Hexagonal Nb2GeSn from first principles

Nb2GeSn was modelled from Nb2CSn (P63/mmc) by replacing C by Ge.

How was it computed?
PBEsol: plane-wave DFT, gave the structure
PET-OMAD-S: machine-learned potential, relaxed for itself
r2SCAN: meta-GGA DFT, relaxed for itself

Computing times, on virtual CPUs of a shared Intel Xeon (Granite Rapids) server
Method | k-points | One run
PBEsol | 13×13×3 | 53 s on 1 CPU
r2SCAN | 13×13×3 | 37 s on 1 CPU
PET-OMAD-S | n/a | under 1 s on 1 CPU
One run is the wall time to compute the 8-atom cell from scratch, at fixed geometry with those k-points, plus any analysis of its bands, orbitals and charges, which differs between methods.

The resistivity is only the part that phonons cause in a perfect, ordered crystal, by the Boltzmann equation with harmonic phonons and no thermal expansion. In tests, half of 39 compounds measured 1.2 to 2 times PBEsol's, in part from their defects. A third measured more, carbides often several times as much, and a few somewhat less. The mean over directions is the inverse of the mean conductivity, and is near a polycrystal's value.

Where are the atoms?
data_Nb2GeSn
_symmetry_space_group_name_H-M 'P63/mmc'
_symmetry_Int_Tables_number 194
_cell_length_a 3.701
_cell_length_b 3.701
_cell_length_c 13.058
_cell_angle_alpha 90
_cell_angle_beta 90
_cell_angle_gamma 120
loop_
_atom_site_label
_atom_site_fract_x
_atom_site_fract_y
_atom_site_fract_z
Ge1 0 0 0
Nb1 0.3333 0.6667 0.1054
Sn1 0.6667 0.3333 0.25

What does the calculation predict?
Property | Method and value
Formation energy (eV/atom) | PBEsol gives −0.161, PET-OMAD-S gives −0.183, r2SCAN gives −0.153
Volume per atom (Å³) | PBEsol gives 19.36, PET-OMAD-S gives 19.33, r2SCAN gives 19.86
Resistivity from phonons at 300 K (mean over directions), in μΩ cm | PBEsol gives 29.0
Bulk modulus (GPa) | PBEsol gives 140, PET-OMAD-S gives 135, r2SCAN gives 135

It has no band gap in PBEsol, and the states at the Fermi level are mainly Nb d.

What is known of its stability?
At 0 K, PBEsol finds no imaginary vibration in a supercell of 144 atoms.